Crystal record: Sc3HfC2S2 (P3m1)

The starting structure is a calculated one from the Open Quantum Materials Database.

Method
Our DFT code relaxed the cell in r2SCAN, with our DFT code's soft PAW datasets, plane waves to 500 eV, Gaussian smearing of 0.1 eV. A copy was also relaxed with PBEsol (our DFT code) and the machine-learned potential PET-OMat-S.

Computing times, on virtual CPUs of a shared AMD EPYC server
Method | k-points | One run
r2SCAN (our DFT code) | 12×12×3 | 74 s on 1 CPU
r2SCAN (VASP) | 12×12×3 | not given
PBEsol (our DFT code) | 12×12×3 | 45 s on 1 CPU
r2SCAN+D3(BJ)+SOC (our DFT code) | 12×12×3 | 3.1 min on 1 CPU
HSE06 (our DFT code) | 11×11×3 | 82 s on 6 CPUs
HISS (our DFT code) | 11×11×3 | 99 s on 6 CPUs
PET-OMat-S | n/a | under 1 s on 1 CPU
One run is the wall time to compute the 8-atom cell from scratch, at fixed geometry with those k-points, plus any analysis of its bands, orbitals and charges, which differs between methods.

The formation energy's elemental references include diamond-cubic C and the S8 molecule. The density of states is a broadened average over interpolated bands, and can be 20% or more from the value at the Fermi level itself.

Properties
Formation energy (eV/atom): r2SCAN gives −1.596, PBEsol gives −1.435, PET-OMat-S gives −1.370
Volume per atom (Å³): r2SCAN gives 15.19, PBEsol gives 14.76, PET-OMat-S gives 15.26
Bulk modulus (GPa): PBEsol gives 147, PET-OMat-S gives 134
Density of states at E_F (states/eV per atom): r2SCAN gives 0.26, PBEsol gives 0.26
Shear modulus (GPa): PBEsol gives 109, PET-OMat-S gives 97
Debye temperature from elasticity (K): PBEsol gives 588, PET-OMat-S gives 560
Highest phonon at Γ (cm⁻¹): PBEsol gives 561, PET-OMat-S gives 543

It has no band gap in r2SCAN, and the states at the Fermi level are mainly Sc d and Hf d. It has none in HSE06 or HISS either.

Stability
At 0 K, PBEsol finds no imaginary vibration at the zone centre.

Structure
The crystal is trigonal, P3m1 (No. 156), with a = 3.428 Å, c = 11.945 Å. Its sites are C 1c (2/3, 1/3, 0.6038), 1c (2/3, 1/3, 0.1093); S 1a (0, 0, 0.3515), 1b (1/3, 2/3, 0.8556); Sc 1a (0, 0, 0.0001), 1a (0, 0, 0.7079), 1b (1/3, 2/3, 0.5052); Hf 1b (1/3, 2/3, 0.2052).